Tetragonal NbAuAl2 from first principles

This crystal was derived from NbRhAl2 (P4/mmm) by replacing Rh by Au.

How was it computed?
The geometry is from r2SCAN (our DFT code, 500 eV cutoff) under symmetry constraints. Values from the hybrid HSE06 (our DFT code) follow a separate relaxation.

Computing times, on virtual CPUs of a shared AMD EPYC server
Method | k-points | One run
r2SCAN (our DFT code) | 12×12×5 | 24 s on 1 CPU
MS0 (VASP) | 12×12×5 | not given
revTPSS (VASP) | 12×12×5 | not given
HSE06 (our DFT code) | 10×10×4 | 34 s on 2 CPUs
One run is the wall time to compute the 4-atom cell from scratch, at fixed geometry with those k-points, plus any analysis of its bands, orbitals and charges, which differs between methods.

The plasma energy is the unscreened one, from the bands' slopes on the Fermi surface, which was sampled on a fine grid of its own, and not on the k-mesh. It is not the plasmon's energy, which is shifted by transitions between bands. Among metals that have been measured, Drude fits to optical data mostly come within 10% of such values for simple and noble metals. They are up to about 40% lower for transition metals and their compounds, and lower still for strongly correlated ones. The mean over directions is a root mean square. Spin-orbit coupling can matter with Au: in tests on metals with 5d elements, it lowered the plasma energy by 5% typically and 17% at most. The product ρλ of resistivity and mean free path follows from the Fermi surface alone, which was sampled on a fine grid of its own, and not on the k-mesh. It assumes one mean free path λ for all electrons, and gives neither ρ nor λ by itself. The smaller it is, the less resistivity a thin film's or wire's surfaces add. As a guide to real films it is rough: among metals that have been measured, fits to resistivity against thickness match it for some, and are larger for most, at times tenfold. The mean over directions is a harmonic one. Spin-orbit coupling can matter with Au: in tests on W and Pt, it raised ρλ by 10 to 25%. HSE06 tends to make a metal's bands too wide and its moments too large, so a GGA is often nearer to measurement.

What does the calculation predict?
Formation energy (eV/atom): r2SCAN gives −0.320, HSE06 gives −0.345
Volume per atom (Å³): r2SCAN gives 16.34, HSE06 gives 16.31
Drude plasma energy (mean over directions), in eV: r2SCAN gives 4.75
Resistivity times mean free path, ρλ (mean over directions), in 10⁻¹⁶ Ω m²: r2SCAN gives 15.4

It has no band gap in r2SCAN. It has none in HSE06 either.

What is known of its stability?
At 0 K, PBEsol in our DFT code finds no imaginary vibration at the zone centre, though the machine-learned potential MACE-MPA-0 finds it unstable, with imaginary vibration in a supercell of 64 atoms (down to 34i cm⁻¹).

Where are the atoms?
The crystal is tetragonal (P4/mmm). Its primitive cell in fractional coordinates:
a, b, c = 2.876, 2.876, 7.9 Å; α, β, γ = 90°, 90°, 90°
Al 0.5 0.5 0.2569
Al 0.5 0.5 0.7431
Nb 0 0 0
Au 0 0 0.5